Relaxed structures: Zn2SnGeO6

One point defect at a time was put into Zn2SnGeO6: Sn-on-Zn antisite (site 2 of 2); Sn vacancy. The perfect cell has 40 atoms. Its lattice was held, and the atoms relaxed.

A neutral Sn-on-Zn antisite (site 2 of 2) in Zn2SnGeO6 (R3), 40-atom cell, relaxed in PBE (Quantum ESPRESSO):
{"group": "R3", "cell": {"a": 10.414, "c": 13.746}, "sites": [["Ge", "3a", 0, 0, 0.0011], ["Ge", "9b", 0.0066, 0.504, 0.9992], ["O", "9b", 0.0012, 0.2067, 0.7353], ["O", "9b", 0.0091, 0.8586, 0.9064], ["O", "9b", 0.0104, 0.3627, 0.906], ["O", "9b", 0.0167, 0.1617, 0.4033], ["O", "9b", 0.0167, 0.6677, 0.4037], ["O", "9b", 0.0189, 0.8292, 0.2423], ["O", "9b", 0.1644, 0.0172, 0.0675], ["O", "9b", 0.1738, 0.6907, 0.2461], ["Sn", "3a", 0, 0, 0.5062], ["Sn", "3a", 0, 0, 0.7698], ["Sn", "9b", 0.1689, 0.8279, 0.8363], ["Zn", "3a", 0, 0, 0.2897], ["Zn", "9b", 0.1642, 0.3352, 0.6159], ["Zn", "9b", 0.1647, 0.3348, 0.1118]]}

A neutral Sn vacancy in Zn2SnGeO6 (R3), 40-atom cell, spin-polarized, relaxed in PBE (Quantum ESPRESSO):
{"group": "R3", "cell": {"a": 10.414, "c": 13.746}, "sites": [["Ge", "3a", 0, 0, 0.9997], ["Ge", "9b", 0.166, 0.8308, 0.3341], ["O", "9b", 0.0003, 0.6798, 0.7402], ["O", "9b", 0.0025, 0.3581, 0.9], ["O", "9b", 0.0047, 0.1855, 0.7309], ["O", "9b", 0.0089, 0.8593, 0.9051], ["O", "9b", 0.0106, 0.8308, 0.2463], ["O", "9b", 0.0263, 0.175, 0.3965], ["O", "9b", 0.1567, 0.6959, 0.2435], ["O", "9b", 0.1683, 0.0139, 0.0648], ["Sn", "9b", 0.1689, 0.3391, 0.8342], ["Zn", "3a", 0, 0, 0.3171], ["Zn", "3a", 0, 0, 0.7796], ["Zn", "9b", 0.1654, 0.3337, 0.6139], ["Zn", "9b", 0.1774, 0.358, 0.1204]]}
